Relaxed structures: Hf3Zr5N8

In Hf3Zr5N8, one Zr atom in 10 (site 3 of 3) was replaced by Ti, Ta or Bi. All runs used one cell of 32 atoms, in which the atoms and the lattice relaxed.

Ti substituting for Zr (site 3 of 3) in Hf3Zr5N8 (R-3m), 1 in 10, relaxed in r2SCAN:
{"group": "C2/m", "cell": {"a": 11.141, "b": 6.429, "c": 11.14, "beta": 109.45}, "sites": [["Hf", "4i", 0.2499, 0, 0.2498], ["Hf", "8j", 0.0001, 0.2481, 0.2525], ["N", "4i", 0.1212, 0, 0.8708], ["N", "4i", 0.1217, 0.5, 0.3721], ["N", "4i", 0.122, 0, 0.3734], ["N", "4i", 0.1227, 0.5, 0.8683], ["N", "8j", 0.1228, 0.2495, 0.6251], ["N", "8j", 0.1254, 0.2467, 0.13], ["Ti", "2c", 0, 0, 0.5], ["Zr", "2a", 0, 0, 0], ["Zr", "2b", 0, 0.5, 0], ["Zr", "2d", 0, 0.5, 0.5], ["Zr", "4e", 0.25, 0.25, 0], ["Zr", "4f", 0.25, 0.25, 0.5], ["Zr", "4i", 0.2481, 0, 0.7478]]}

Ti substituting for Zr (site 3 of 3) in Hf3Zr5N8 (R-3m), 1 in 10, relaxed in PBEsol:
{"group": "C2/m", "cell": {"a": 11.067, "b": 6.387, "c": 11.06, "beta": 109.46}, "sites": [["Hf", "4i", 0.2499, 0.5, 0.7495], ["Hf", "8j", 0.0001, 0.2483, 0.2523], ["N", "4i", 0.1218, 0, 0.3747], ["N", "4i", 0.122, 0, 0.8717], ["N", "4i", 0.1224, 0.5, 0.3728], ["N", "4i", 0.1233, 0.5, 0.8696], ["N", "8j", 0.1224, 0.2481, 0.6241], ["N", "8j", 0.1254, 0.2472, 0.1291], ["Ti", "2c", 0, 0, 0.5], ["Zr", "2a", 0, 0, 0], ["Zr", "2b", 0, 0.5, 0], ["Zr", "2d", 0, 0.5, 0.5], ["Zr", "4e", 0.25, 0.25, 0], ["Zr", "4f", 0.25, 0.25, 0.5], ["Zr", "4i", 0.2483, 0, 0.7479]]}

Ti substituting for Zr (site 3 of 3) in Hf3Zr5N8 (R-3m), 1 in 10, relaxed in HSE06:
{"group": "C2/m", "cell": {"a": 11.1, "b": 6.406, "c": 11.095, "beta": 109.46}, "sites": [["Hf", "4i", 0.2499, 0, 0.2498], ["Hf", "8j", 0.0001, 0.248, 0.2525], ["N", "4i", 0.1219, 0, 0.8716], ["N", "4i", 0.1223, 0, 0.3743], ["N", "4i", 0.1223, 0.5, 0.3726], ["N", "4i", 0.1229, 0.5, 0.8693], ["N", "8j", 0.1227, 0.249, 0.6244], ["N", "8j", 0.1253, 0.2474, 0.1293], ["Ti", "2c", 0, 0, 0.5], ["Zr", "2a", 0, 0, 0], ["Zr", "2b", 0, 0.5, 0], ["Zr", "2d", 0, 0.5, 0.5], ["Zr", "4e", 0.25, 0.25, 0], ["Zr", "4f", 0.25, 0.25, 0.5], ["Zr", "4i", 0.248, 0, 0.7477]]}

Ta substituting for Zr (site 3 of 3) in Hf3Zr5N8 (R-3m), 1 in 10, relaxed in r2SCAN:
{"group": "C2/m", "cell": {"a": 11.142, "b": 6.432, "c": 11.163, "beta": 109.44}, "sites": [["Hf", "4i", 0.2499, 0.5, 0.7497], ["Hf", "8j", 0.0001, 0.2488, 0.2516], ["N", "4i", 0.1212, 0, 0.8708], ["N", "4i", 0.1215, 0.5, 0.3717], ["N", "4i", 0.1222, 0, 0.3721], ["N", "4i", 0.1228, 0.5, 0.8685], ["N", "8j", 0.1232, 0.2508, 0.6261], ["N", "8j", 0.1254, 0.2466, 0.1299], ["Ta", "2c", 0, 0, 0.5], ["Zr", "2a", 0, 0, 0], ["Zr", "2b", 0, 0.5, 0], ["Zr", "2d", 0, 0.5, 0.5], ["Zr", "4e", 0.25, 0.25, 0], ["Zr", "4f", 0.25, 0.25, 0.5], ["Zr", "4i", 0.2484, 0, 0.7481]]}

Ta substituting for Zr (site 3 of 3) in Hf3Zr5N8 (R-3m), 1 in 10, relaxed in PBEsol:
{"group": "C2/m", "cell": {"a": 11.073, "b": 6.392, "c": 11.081, "beta": 109.45}, "sites": [["Hf", "4i", 0.2497, 0.5, 0.7488], ["Hf", "8j", 0.0001, 0.2493, 0.2513], ["N", "4i", 0.1219, 0, 0.3736], ["N", "4i", 0.122, 0, 0.8717], ["N", "4i", 0.1222, 0.5, 0.3724], ["N", "4i", 0.1235, 0.5, 0.8698], ["N", "8j", 0.1228, 0.2489, 0.6251], ["N", "8j", 0.1255, 0.247, 0.1289], ["Ta", "2c", 0, 0, 0.5], ["Zr", "2a", 0, 0, 0], ["Zr", "2b", 0, 0.5, 0], ["Zr", "2d", 0, 0.5, 0.5], ["Zr", "4e", 0.25, 0.25, 0], ["Zr", "4f", 0.25, 0.25, 0.5], ["Zr", "4i", 0.2489, 0, 0.7486]]}

Ta substituting for Zr (site 3 of 3) in Hf3Zr5N8 (R-3m), 1 in 10, relaxed in HSE06:
{"group": "C2/m", "cell": {"a": 11.103, "b": 6.409, "c": 11.121, "beta": 109.45}, "sites": [["Hf", "4i", 0.25, 0, 0.2499], ["Hf", "8j", 0.0001, 0.2486, 0.2518], ["N", "4i", 0.1218, 0, 0.8715], ["N", "4i", 0.1221, 0.5, 0.3722], ["N", "4i", 0.1229, 0.5, 0.8695], ["N", "4i", 0.123, 0, 0.3727], ["N", "8j", 0.1237, 0.2511, 0.6258], ["N", "8j", 0.1253, 0.2476, 0.1292], ["Ta", "2c", 0, 0, 0.5], ["Zr", "2a", 0, 0, 0], ["Zr", "2b", 0, 0.5, 0], ["Zr", "2d", 0, 0.5, 0.5], ["Zr", "4e", 0.25, 0.25, 0], ["Zr", "4f", 0.25, 0.25, 0.5], ["Zr", "4i", 0.2482, 0, 0.748]]}

Bi substituting for Zr (site 3 of 3) in Hf3Zr5N8 (R-3m), 1 in 10, relaxed in r2SCAN:
{"group": "C2/m", "cell": {"a": 11.251, "b": 6.504, "c": 11.284, "beta": 109.5}, "sites": [["Bi", "2c", 0, 0, 0.5], ["Hf", "4i", 0.2478, 0, 0.2425], ["Hf", "8j", 0.0005, 0.2541, 0.2462], ["N", "4i", 0.1209, 0.5, 0.371], ["N", "4i", 0.121, 0, 0.8707], ["N", "4i", 0.1233, 0.5, 0.8714], ["N", "4i", 0.1264, 0, 0.3624], ["N", "8j", 0.1244, 0.2464, 0.1268], ["N", "8j", 0.1292, 0.2632, 0.6351], ["Zr", "2a", 0, 0, 0], ["Zr", "2b", 0, 0.5, 0], ["Zr", "2d", 0, 0.5, 0.5], ["Zr", "4e", 0.25, 0.25, 0], ["Zr", "4f", 0.25, 0.25, 0.5], ["Zr", "4i", 0.246, 0.5, 0.2467]]}

Bi substituting for Zr (site 3 of 3) in Hf3Zr5N8 (R-3m), 1 in 10, relaxed in PBEsol:
{"group": "C2/m", "cell": {"a": 11.185, "b": 6.464, "c": 11.195, "beta": 109.52}, "sites": [["Bi", "2c", 0, 0, 0.5], ["Hf", "4i", 0.2477, 0, 0.2424], ["Hf", "8j", 0.0004, 0.2538, 0.2464], ["N", "4i", 0.1219, 0, 0.8718], ["N", "4i", 0.1219, 0.5, 0.3719], ["N", "4i", 0.1237, 0.5, 0.8727], ["N", "4i", 0.1273, 0, 0.3639], ["N", "8j", 0.1243, 0.2473, 0.1259], ["N", "8j", 0.1297, 0.2626, 0.6343], ["Zr", "2a", 0, 0, 0], ["Zr", "2b", 0, 0.5, 0], ["Zr", "2d", 0, 0.5, 0.5], ["Zr", "4e", 0.25, 0.25, 0], ["Zr", "4f", 0.25, 0.25, 0.5], ["Zr", "4i", 0.2463, 0.5, 0.2467]]}

Bi substituting for Zr (site 3 of 3) in Hf3Zr5N8 (R-3m), 1 in 10, relaxed in HSE06:
{"group": "C2/m", "cell": {"a": 11.216, "b": 6.482, "c": 11.233, "beta": 109.51}, "sites": [["Bi", "2c", 0, 0, 0.5], ["Hf", "4i", 0.2475, 0, 0.2417], ["Hf", "8j", 0.0006, 0.2539, 0.2464], ["N", "4i", 0.1214, 0.5, 0.3716], ["N", "4i", 0.1216, 0, 0.8713], ["N", "4i", 0.1235, 0.5, 0.8721], ["N", "4i", 0.127, 0, 0.3642], ["N", "8j", 0.1244, 0.2471, 0.1263], ["N", "8j", 0.1292, 0.2622, 0.6338], ["Zr", "2a", 0, 0, 0], ["Zr", "2b", 0, 0.5, 0], ["Zr", "2d", 0, 0.5, 0.5], ["Zr", "4e", 0.25, 0.25, 0], ["Zr", "4f", 0.25, 0.25, 0.5], ["Zr", "4i", 0.246, 0.5, 0.2469]]}
